Relaxed structures: SrLa2AlO

In SrLa2AlO, every O atom was replaced by C or N. Each began in the structure of SrLa2AlO, and the atoms and the lattice relaxed within its symmetry.

SrLa2AlO (P4/mmm), relaxed in optB86b-vdW (VASP):
{"group": "P4/mmm", "cell": {"a": 5.026, "c": 5.061}, "sites": [["Al", "1c", 0.5, 0.5, 0], ["La", "2e", 0, 0.5, 0.5], ["O", "1b", 0, 0, 0.5], ["Sr", "1a", 0, 0, 0]]}

SrLa2AlO (P4/mmm), relaxed in r2SCAN+D4 (our DFT code):
{"group": "P4/mmm", "cell": {"a": 5.052, "c": 5.065}, "sites": [["Al", "1c", 0.5, 0.5, 0], ["La", "2e", 0, 0.5, 0.5], ["O", "1b", 0, 0, 0.5], ["Sr", "1a", 0, 0, 0]]}

SrLa2AlO (P4/mmm), relaxed in OFR2 (VASP):
{"group": "P4/mmm", "cell": {"a": 5.009, "c": 5.062}, "sites": [["Al", "1c", 0.5, 0.5, 0], ["La", "2e", 0, 0.5, 0.5], ["O", "1b", 0, 0, 0.5], ["Sr", "1a", 0, 0, 0]]}

SrLa2AlO (P4/mmm), relaxed in HSE06 (our DFT code):
{"group": "P4/mmm", "cell": {"a": 5.06, "c": 5.073}, "sites": [["Al", "1c", 0.5, 0.5, 0], ["La", "2e", 0, 0.5, 0.5], ["O", "1b", 0, 0, 0.5], ["Sr", "1a", 0, 0, 0]]}

SrLa2AlC (P4/mmm), unstable to distortion according to a learned potential, relaxed in PBEsol (our DFT code):
{"group": "P4/mmm", "cell": {"a": 5.103, "c": 5.308}, "sites": [["Al", "1c", 0.5, 0.5, 0], ["C", "1b", 0, 0, 0.5], ["La", "2e", 0, 0.5, 0.5], ["Sr", "1a", 0, 0, 0]]}

SrLa2AlC (P4/mmm), unstable to distortion according to a learned potential, relaxed in optB86b-vdW (VASP):
{"group": "P4/mmm", "cell": {"a": 5.14, "c": 5.337}, "sites": [["Al", "1c", 0.5, 0.5, 0], ["C", "1b", 0, 0, 0.5], ["La", "2e", 0, 0.5, 0.5], ["Sr", "1a", 0, 0, 0]]}

SrLa2AlC (P4/mmm), unstable to distortion according to a learned potential, relaxed in r2SCAN+D4 (our DFT code):
{"group": "P4/mmm", "cell": {"a": 5.167, "c": 5.378}, "sites": [["Al", "1c", 0.5, 0.5, 0], ["C", "1b", 0, 0, 0.5], ["La", "2e", 0, 0.5, 0.5], ["Sr", "1a", 0, 0, 0]]}

SrLa2AlC (P4/mmm), unstable to distortion according to a learned potential, relaxed in OFR2 (VASP):
{"group": "P4/mmm", "cell": {"a": 5.132, "c": 5.355}, "sites": [["Al", "1c", 0.5, 0.5, 0], ["C", "1b", 0, 0, 0.5], ["La", "2e", 0, 0.5, 0.5], ["Sr", "1a", 0, 0, 0]]}

SrLa2AlC (P4/mmm), unstable to distortion according to a learned potential, relaxed in HSE06 (our DFT code):
{"group": "P4/mmm", "cell": {"a": 5.191, "c": 5.39}, "sites": [["Al", "1c", 0.5, 0.5, 0], ["C", "1b", 0, 0, 0.5], ["La", "2e", 0, 0.5, 0.5], ["Sr", "1a", 0, 0, 0]]}

SrLa2AlN (P4/mmm), unstable to distortion according to a learned potential, relaxed in PBEsol (our DFT code):
{"group": "P4/mmm", "cell": {"a": 5.034, "c": 5.143}, "sites": [["Al", "1c", 0.5, 0.5, 0], ["La", "2e", 0, 0.5, 0.5], ["N", "1b", 0, 0, 0.5], ["Sr", "1a", 0, 0, 0]]}

SrLa2AlN (P4/mmm), unstable to distortion according to a learned potential, relaxed in optB86b-vdW (VASP):
{"group": "P4/mmm", "cell": {"a": 5.068, "c": 5.174}, "sites": [["Al", "1c", 0.5, 0.5, 0], ["La", "2e", 0, 0.5, 0.5], ["N", "1b", 0, 0, 0.5], ["Sr", "1a", 0, 0, 0]]}

SrLa2AlN (P4/mmm), unstable to distortion according to a learned potential, relaxed in r2SCAN+D4 (our DFT code):
{"group": "P4/mmm", "cell": {"a": 5.095, "c": 5.186}, "sites": [["Al", "1c", 0.5, 0.5, 0], ["La", "2e", 0, 0.5, 0.5], ["N", "1b", 0, 0, 0.5], ["Sr", "1a", 0, 0, 0]]}

SrLa2AlN (P4/mmm), unstable to distortion according to a learned potential, relaxed in OFR2 (VASP):
{"group": "P4/mmm", "cell": {"a": 5.055, "c": 5.178}, "sites": [["Al", "1c", 0.5, 0.5, 0], ["La", "2e", 0, 0.5, 0.5], ["N", "1b", 0, 0, 0.5], ["Sr", "1a", 0, 0, 0]]}

SrLa2AlN (P4/mmm), unstable to distortion according to a learned potential, relaxed in HSE06 (our DFT code):
{"group": "P4/mmm", "cell": {"a": 5.111, "c": 5.188}, "sites": [["Al", "1c", 0.5, 0.5, 0], ["La", "2e", 0, 0.5, 0.5], ["N", "1b", 0, 0, 0.5], ["Sr", "1a", 0, 0, 0]]}

SrLa2AlC (P4/mmm), held on the lattice of SrLa2AlO, relaxed in r2SCAN (our DFT code):
{"group": "P4/mmm", "cell": {"a": 5.064, "c": 5.081}, "sites": [["Al", "1c", 0.5, 0.5, 0], ["C", "1b", 0, 0, 0.5], ["La", "2e", 0, 0.5, 0.5], ["Sr", "1a", 0, 0, 0]]}

SrLa2AlC (P4/mmm), held on the lattice of SrLa2AlO, relaxed in PBEsol (our DFT code):
{"group": "P4/mmm", "cell": {"a": 4.991, "c": 5.024}, "sites": [["Al", "1c", 0.5, 0.5, 0], ["C", "1b", 0, 0, 0.5], ["La", "2e", 0, 0.5, 0.5], ["Sr", "1a", 0, 0, 0]]}

SrLa2AlC (P4/mmm), held on the lattice of SrLa2AlO, relaxed in optB86b-vdW (VASP):
{"group": "P4/mmm", "cell": {"a": 5.026, "c": 5.061}, "sites": [["Al", "1c", 0.5, 0.5, 0], ["C", "1b", 0, 0, 0.5], ["La", "2e", 0, 0.5, 0.5], ["Sr", "1a", 0, 0, 0]]}

SrLa2AlC (P4/mmm), held on the lattice of SrLa2AlO, relaxed in r2SCAN+D4 (our DFT code):
{"group": "P4/mmm", "cell": {"a": 5.052, "c": 5.065}, "sites": [["Al", "1c", 0.5, 0.5, 0], ["C", "1b", 0, 0, 0.5], ["La", "2e", 0, 0.5, 0.5], ["Sr", "1a", 0, 0, 0]]}

SrLa2AlC (P4/mmm), held on the lattice of SrLa2AlO, relaxed in OFR2 (VASP):
{"group": "P4/mmm", "cell": {"a": 5.009, "c": 5.062}, "sites": [["Al", "1c", 0.5, 0.5, 0], ["C", "1b", 0, 0, 0.5], ["La", "2e", 0, 0.5, 0.5], ["Sr", "1a", 0, 0, 0]]}

SrLa2AlC (P4/mmm), held on the lattice of SrLa2AlO, relaxed in HSE06 (our DFT code):
{"group": "P4/mmm", "cell": {"a": 5.06, "c": 5.073}, "sites": [["Al", "1c", 0.5, 0.5, 0], ["C", "1b", 0, 0, 0.5], ["La", "2e", 0, 0.5, 0.5], ["Sr", "1a", 0, 0, 0]]}
